Crystal record: NiCo2AgAl2 (P-4m2)

This crystal was built from IrCo2CuAl2 (P-4m2; itself made from Al2Cu by substitution) by replacing Ir by Ni, then replacing Cu by Ag.

We optimised the atoms and lattice with plane-wave PBEsol in VASP, keeping the symmetry. For comparison we relaxed it with the machine-learned potential SevenNet-0.

Computing times, on virtual CPUs of a shared server
Method | k-points | One run
PBEsol (VASP) | 8×8×3 | 2.8 min on 6 CPUs
SevenNet-0 | n/a | under 1 s on 1 CPU
One run is the wall time to compute the 12-atom cell from scratch, at fixed geometry with those k-points, plus any analysis of its bands, orbitals and charges, which differs between methods.

The cell's proportions changed by 43% as it relaxed. A machine-learned potential finds that this structure, once disturbed, distorts and gains at least 315 meV per atom. The density of states is a broadened average over interpolated bands, and can be 20% or more from the value at the Fermi level itself. Bulk NiCo2AgAl2 was computed with parallel spins. At its relaxed geometry under PBEsol, one antiparallel start ends about 155 meV per magnetic atom higher, and no other order was tried.

{"space_group": "P-4m2 (No. 115)", "abc_angstrom": [3.663, 3.663, 13.382], "angles": [90, 90, 90], "sites": [["Al", "2g", 0.5, 0, 0.0049], ["Al", "2g", 0, 0.5, 0.2223], ["Co", "2g", 0.5, 0, 0.2175], ["Co", "2g", 0.5, 0, 0.4994], ["Ag", "2e", 0, 0, 0.361], ["Ni", "2e", 0, 0, 0.1081]]}

At 0 K, SevenNet-0 finds it unstable, with imaginary vibration at the zone centre (down to 99i cm⁻¹). In PBEsol it is unstable against its elements.

Method | Formation energy (eV/atom) | Spin moment per atom (μB) | Volume per atom (Å³) | Density of states within 0.4 eV of E_F (states/eV per atom)
PBEsol | 0.327 | 0.50 | 14.96 | 1.07
SevenNet-0 | 0.184 | n/a | 15.85 | n/a

It has no band gap in PBEsol, and the states at the Fermi level are mainly Co d.